Relaxed structures: La2AlGaO6

In La2AlGaO6, every O atom was replaced by S or Se. Each began in the structure of La2AlGaO6, and the atoms and the lattice relaxed within its symmetry.

La2AlGaO6 (P4/mmm), unstable to distortion according to a learned potential, relaxed in PBEsol (Quantum ESPRESSO):
{"group": "P4/mmm", "cell": {"a": 3.821, "c": 7.644}, "sites": [["Al", "1b", 0, 0, 0.5], ["Ga", "1a", 0, 0, 0], ["La", "2h", 0.5, 0.5, 0.2527], ["O", "2e", 0, 0.5, 0.5], ["O", "2f", 0, 0.5, 0], ["O", "2g", 0, 0, 0.2569]]}
